Relaxed structures: Ba2IrBiO6

In Ba2IrBiO6, a fraction x of the Ba atoms was replaced by Sr. Every composition used one cell of 10 atoms with 2 of these sites, and the atoms and the lattice relaxed.

Ba2IrBiO6 (P-1), spin-polarized, relaxed in PBEsol:
{"group": "P-1", "cell": {"a": 5.918, "b": 5.927, "c": 5.965, "alpha": 60.73, "beta": 61.0, "gamma": 60.39}, "sites": [["Ba", "2i", 0.2486, 0.2498, 0.2562], ["Bi", "1a", 0, 0, 0], ["Ir", "1h", 0.5, 0.5, 0.5], ["O", "2i", 0.2321, 0.3058, 0.7044], ["O", "2i", 0.2464, 0.7746, 0.6871], ["O", "2i", 0.3295, 0.7241, 0.2102]]}

BaSrIrBiO6 (P1), spin-polarized, relaxed in r2SCAN:
10
Lattice="5.8596 -0.0032 0.0027 2.9138 5.1139 -0.0023 2.8745 1.6858 4.9462" pbc="T T T"
Bi 5.849 0.012 0.022
O 4.629 3.994 0.999
Sr 2.92 1.757 1.329
O 7.438 3.984 1.492
O 6.123 1.66 1.557
Ir 5.823 3.398 2.476
O 5.645 5.176 3.281
O 4.225 2.7 3.373
Ba 8.722 5.102 3.682
O 6.902 2.798 4.052

BaSrIrBiO6 (P1), spin-polarized, relaxed in HSE06:
10
Lattice="5.9106 0.0164 -0.0201 2.9565 5.1191 -0.0636 2.8856 1.6456 4.8647" pbc="T T T"
Bi 5.893 0.033 0.019
O 4.592 3.888 0.941
Sr 2.959 1.816 1.268
O 7.47 4 1.306
O 6.171 1.667 1.562
Ir 5.867 3.39 2.395
O 5.689 5.132 3.098
O 4.32 2.684 3.391
Ba 8.798 5.072 3.586
O 7.04 2.849 3.927

BaSrIrBiO6 (P1), spin-polarized, relaxed in HSEsol:
10
Lattice="5.854 0.0142 -0.0271 2.9263 5.0741 -0.0708 2.8514 1.6264 4.8182" pbc="T T T"
Bi 5.838 0.024 0.001
O 4.54 3.844 0.924
Sr 2.926 1.792 1.248
O 7.39 3.959 1.282
O 6.12 1.645 1.548
Ir 5.809 3.355 2.364
O 5.623 5.1 3.057
O 4.275 2.659 3.365
Ba 8.707 5.019 3.537
O 6.971 2.834 3.888
